Orthorhombic Ta2VCN2 from first principles

Ta2VCN2 was modelled from Ta2NbCN2 (Amm2; itself made from TaN by substitution) by replacing Nb by V.

How was it computed?
LDA: plane-wave DFT (Quantum ESPRESSO), gave the structure
PET-MAD-S 1.6: machine-learned potential, relaxed for itself
PBE: plane-wave DFT (VASP), relaxed for itself

Computing times, on virtual CPUs of a shared server
Method | k-points | One run
LDA (Quantum ESPRESSO) | 13×9×9 | 2.5 min on 4 CPUs
PBE (VASP) | 13×9×9 | not given
r2SCAN+rVV10 (VASP) | 13×9×9 | not given
PET-MAD-S 1.6 | n/a | under 1 s on 1 CPU
One run is the wall time to compute the 6-atom cell from scratch, at fixed geometry with those k-points, plus any analysis of its bands, orbitals and charges, which differs between methods.

The density of states is a broadened average over interpolated bands, and can be 20% or more from the value at the Fermi level itself. The formation energy's elemental references include diamond-cubic C.

What does the calculation predict?
Method | Formation energy (eV/atom) | Volume per atom (Å³) | Bulk modulus (GPa) | Density of states at E_F (states/eV per atom)
LDA | −1.102 | 10.69 | n/a | 0.20
PET-MAD-S 1.6 | −0.980 | 11.08 | 298 | n/a
PBE | −0.847 | 11.22 | n/a | 0.21

It has no band gap in LDA, and the states at the Fermi level are mainly Ta d and V d.

What is known of its stability?
At 0 K, PET-MAD-S 1.6 finds no imaginary vibration in a supercell of 48 atoms.

Where are the atoms?
{"space_group": "Amm2 (No. 38)", "abc_angstrom": [2.86, 8.906, 5.037], "angles": [90, 90, 90], "sites": [["C", "2a", 0, 0, 0.3731], ["N", "4d", 0, 0.3119, 0.3153], ["V", "2a", 0, 0, 0.9928], ["Ta", "4e", 0.5, 0.3338, 0.0017]]}